Crystal record: Ta5As6 (P63/mcm)

This crystal was modelled from Ta5N6 (P63/mcm) by replacing N by C, then replacing C by As.

How was it computed?
PBEsol: plane-wave DFT (GPAW), gave the structure
PET-OMAD-S: machine-learned potential, relaxed for itself

Computing times, on virtual CPUs of a shared server
Method | k-points | One run
PBEsol (GPAW) | 6×6×3 | 2.1 min on 8 CPUs
PET-OMAD-S | n/a | under 1 s on 1 CPU
One run is the wall time to compute the 22-atom cell from scratch, at fixed geometry with those k-points, plus any analysis of its bands, orbitals and charges, which differs between methods.

A machine-learned potential finds that this structure, once disturbed, distorts and gains at least 18 meV per atom. The density of states is a broadened average over interpolated bands, and can be 20% or more from the value at the Fermi level itself.

Where are the atoms?
data_Ta5As6
_symmetry_space_group_name_H-M 'P63/mcm'
_symmetry_Int_Tables_number 193
_cell_length_a 6.165
_cell_length_b 6.165
_cell_length_c 12.118
_cell_angle_alpha 90
_cell_angle_beta 90
_cell_angle_gamma 120
loop_
_atom_site_label
_atom_site_fract_x
_atom_site_fract_y
_atom_site_fract_z
As1 0 0.696 0.1168
Ta1 0 0.349 0.25
Ta2 0.3333 0.6667 0

What is known of its stability?
At 0 K, PET-OMAD-S finds it unstable, with imaginary vibration at the zone centre (down to 59i cm⁻¹).

What does the calculation predict?
Method | Formation energy (eV/atom) | Volume per atom (Å³) | Density of states within 0.4 eV of E_F (states/eV per atom)
PBEsol | −0.242 | 18.13 | 0.47
PET-OMAD-S | −0.255 | 17.94 | n/a

It has no band gap in PBEsol, and the states at the Fermi level are mainly Ta d.